Relaxed structures: DyCeFe2Si2

Biaxial strain was applied to DyCeFe2Si2 in the (001) plane. Positive strain is tensile. The atoms and the rest of the lattice relaxed, so that the only stress is the imposed one.

DyCeFe2Si2 (P4mm), -1% biaxial strain in the (001) plane, spin-polarized, relaxed in PBEsol (VASP):
{"group": "P4mm", "cell": {"a": 3.956, "c": 6.491}, "sites": [["Ce", "1a", 0, 0, 0.3171], ["Dy", "1b", 0.5, 0.5, 0.6818], ["Fe", "2c", 0, 0.5, 0.0016], ["Si", "1a", 0, 0, 0.8193], ["Si", "1b", 0.5, 0.5, 0.1787]]}

DyCeFe2Si2 (P4mm), -0.5% biaxial strain in the (001) plane, spin-polarized, relaxed in PBEsol (VASP):
{"group": "P4mm", "cell": {"a": 3.976, "c": 6.466}, "sites": [["Ce", "1a", 0, 0, 0.3164], ["Dy", "1b", 0.5, 0.5, 0.6823], ["Fe", "2c", 0, 0.5, 0.0016], ["Si", "1a", 0, 0, 0.8192], ["Si", "1b", 0.5, 0.5, 0.1789]]}

DyCeFe2Si2 (P4mm), +0.5% biaxial strain in the (001) plane, spin-polarized, relaxed in PBEsol (VASP):
{"group": "P4mm", "cell": {"a": 4.016, "c": 6.419}, "sites": [["Ce", "1a", 0, 0, 0.3153], ["Dy", "1b", 0.5, 0.5, 0.6833], ["Fe", "2c", 0, 0.5, 0.0016], ["Si", "1a", 0, 0, 0.8189], ["Si", "1b", 0.5, 0.5, 0.1793]]}

DyCeFe2Si2 (P4mm), +1% biaxial strain in the (001) plane, spin-polarized, relaxed in PBEsol (VASP):
{"group": "P4mm", "cell": {"a": 4.036, "c": 6.396}, "sites": [["Ce", "1a", 0, 0, 0.3148], ["Dy", "1b", 0.5, 0.5, 0.6838], ["Fe", "2c", 0, 0.5, 0.0015], ["Si", "1a", 0, 0, 0.8187], ["Si", "1b", 0.5, 0.5, 0.1795]]}

DyCeFe2Si2 (P4mm), +1% biaxial strain in the (001) plane, other dimensions held, spin-polarized, relaxed in PBEsol (VASP):
{"group": "P4mm", "cell": {"a": 4.036, "c": 6.442}, "sites": [["Ce", "1a", 0, 0, 0.3137], ["Dy", "1b", 0.5, 0.5, 0.6848], ["Fe", "2c", 0, 0.5, 0.0017], ["Si", "1a", 0, 0, 0.8196], ["Si", "1b", 0.5, 0.5, 0.1786]]}
